Orthorhombic SnBi3 from first principles

SnBi3 was modelled from SnSb3 (Pmm2) by replacing Sb by As, then replacing As by Bi.

Structure relaxed by PBEsol in our DFT code. Relaxed separately: the hybrid HSE06 (our DFT code) and the machine-learned potential MACE-MPA-0.

Computing times, on virtual CPUs of a shared AMD EPYC server
Method | k-points | One run
PBEsol (our DFT code) | 9×7×9 | 43 s on 1 CPU
HSE06 (our DFT code) | 7×6×7 | 63 s on 4 CPUs
HSEsol (our DFT code) | 7×6×7 | 60 s on 4 CPUs
MACE-MPA-0 | n/a | under 1 s on 1 CPU
One run is the wall time to compute the 4-atom cell from scratch, at fixed geometry with those k-points, plus any analysis of its bands, orbitals and charges, which differs between methods.

HSE06 tends to make a metal's bands too wide and its moments too large, so a GGA is often nearer to measurement. The density of states is a broadened average over interpolated bands, and can be 20% or more from the value at the Fermi level itself.

data_SnBi3
_symmetry_space_group_name_H-M 'Pmm2'
_symmetry_Int_Tables_number 25
_cell_length_a 4.58
_cell_length_b 6.179
_cell_length_c 4.484
_cell_angle_alpha 90
_cell_angle_beta 90
_cell_angle_gamma 90
loop_
_atom_site_label
_atom_site_fract_x
_atom_site_fract_y
_atom_site_fract_z
Sn1 0 0 0.1508
Bi1 0 0.5 0.9719
Bi2 0.5 0 0.633
Bi3 0.5 0.5 0.4528

Formation energy (eV/atom): PBEsol gives 0.031, HSE06 gives 0.084, MACE-MPA-0 gives 0.037
Volume per atom (Å³): PBEsol gives 31.73, HSE06 gives 32.33, MACE-MPA-0 gives 34.05
Density of states at E_F (states/eV per atom): PBEsol gives 0.61, HSE06 gives 0.43
Highest phonon at Γ (cm⁻¹): PBEsol gives 91, HSE06 gives 98, MACE-MPA-0 gives 85

It has no band gap in PBEsol, and the states at the Fermi level are mainly Bi p. It has none in HSE06 or HSEsol either. PBEsol+D3(BJ) in the program GPAW has no result, as its relaxation didn't settle in 14 steps. r2SCAN in the program VASP has no result, as its relaxation didn't settle in 14 steps.

At 0 K, PBEsol finds a vibration that is very soft or unstable, though PBEsol in the program VASP finds no imaginary vibration at the zone centre. In PBEsol it is unstable against its elements.